Relaxed structures: LaGaO3

Hydrostatic pressure was applied to LaGaO3. The atoms and the lattice relaxed at each pressure.

LaGaO3 (Pm-3m), at 2 GPa, relaxed in PBEsol (Quantum ESPRESSO):
{"group": "Pm-3m", "cell": {"a": 3.855}, "sites": [["Ga", "1a", 0, 0, 0], ["La", "1b", 0.5, 0.5, 0.5], ["O", "3d", 0, 0, 0.5]]}

LaGaO3 (Pm-3m), at 4 GPa, relaxed in PBEsol (Quantum ESPRESSO):
{"group": "Pm-3m", "cell": {"a": 3.843}, "sites": [["Ga", "1a", 0, 0, 0], ["La", "1b", 0.5, 0.5, 0.5], ["O", "3d", 0, 0, 0.5]]}

LaGaO3 (Pm-3m), at 6 GPa, relaxed in PBEsol (Quantum ESPRESSO):
{"group": "Pm-3m", "cell": {"a": 3.831}, "sites": [["Ga", "1a", 0, 0, 0], ["La", "1b", 0.5, 0.5, 0.5], ["O", "3d", 0, 0, 0.5]]}
